KCa2InCl6 (R3)

This crystal was modelled from KSr2InBr6 (R3) by replacing Sr by Ca, then replacing Br by Cl.

Method
The geometry is from r2SCAN (our DFT code, 500 eV cutoff) under symmetry constraints. Single-point runs followed with the hybrid HSE06 (VASP). Values from PBEsol (our DFT code) follow a separate relaxation.

Computing times, on virtual CPUs of a shared AMD EPYC server
Method | k-points | One run
r2SCAN (our DFT code) | 4×4×4 | 71 s on 1 CPU
PBEsol (our DFT code) | 4×4×4 | 36 s on 1 CPU
MS2 (GPAW) | 4×4×4 | not given
TASK (VASP) | 4×4×4 | not given
DD-r2SCANH (our DFT code) | 3×3×3 | 2 min on 2 CPUs
HSE06 (VASP) | 3×3×3 | not given
HSE06+BSE (VASP) | 4×4×4 | not given
One run is the wall time to compute the 10-atom cell from scratch, at fixed geometry with those k-points, plus any analysis of its bands, orbitals and charges, which differs between methods. One run of DD-r2SCANH (our DFT code) leaves out the run for its permittivity. The time of a method with +BSE in its name includes its semilocal bands and screening, but not the run whose gap it borrows.

Structure
data_KCa2InCl6
_symmetry_space_group_name_H-M 'R3'
_symmetry_Int_Tables_number 146
_cell_length_a 7.487
_cell_length_b 7.487
_cell_length_c 18.387
_cell_angle_alpha 90
_cell_angle_beta 90
_cell_angle_gamma 120
loop_
_atom_site_label
_atom_site_fract_x
_atom_site_fract_y
_atom_site_fract_z
K1 0 0 0.9861
Cl1 0.0873 0.3482 0.2861
Cl2 0.3237 0.2401 0.122
Ca1 0 0 0.2116
Ca2 0 0 0.7113
In1 0 0 0.488

K has 6 Cl at 3.16 to 3.31 Å; Ca has 6 Cl at 2.70 to 2.75 Å; In has 6 Cl at 3.22 to 3.25 Å.

Properties
Property | Method and value
Band gap (eV) | r2SCAN gives 4.13, HSE06 gives 4.70, PBEsol gives 3.66
Formation energy (eV/atom) | r2SCAN gives −2.290, PBEsol gives −2.045
Volume per atom (Å³) | r2SCAN gives 29.76, PBEsol gives 28.92
Mean static permittivity | r2SCAN gives 12.0, PBEsol gives 10.4
Bulk modulus (GPa) | PBEsol gives 25
Harmonic-mean electron mass (m_e) | r2SCAN gives 0.744, PBEsol gives 0.732

In r2SCAN the gap is nearly direct; the valence edge is mainly In s and Cl p; the conduction edge is mainly In p. The hybrid DD-r2SCANH in our DFT code disagrees on the band gap, giving 6.13 eV. Excitons were added by the Bethe-Salpeter equation (HSE06+BSE, in VASP), on PBEsol bands moved rigidly to the gap of HSE06. In tests, such excitons' binding energies lay up to 35% above those of published calculations. The ions are held still. In a polar crystal their screening weakens the real binding, at times severalfold if it is well under 1 eV. The equation's k-mesh and limited bands can put its refractive index 5% off, or 10% near the absorption edge. HSE06's gap is often 1 to 3 eV too narrow in a wide-gap crystal, and about 1 eV in a thin film, which puts the excitons too low by as much, and an index up to 15% too high. In HSE06+BSE, the lowest direct exciton's binding energy is 0.77 eV, the lowest bright exciton's energy is 3.93 eV and the mean refractive index at 589 nm is 1.97. The binding energy counts from the smallest direct gap, and that exciton is bright.

Stability
At 0 K, r2SCAN finds no imaginary vibration at the zone centre.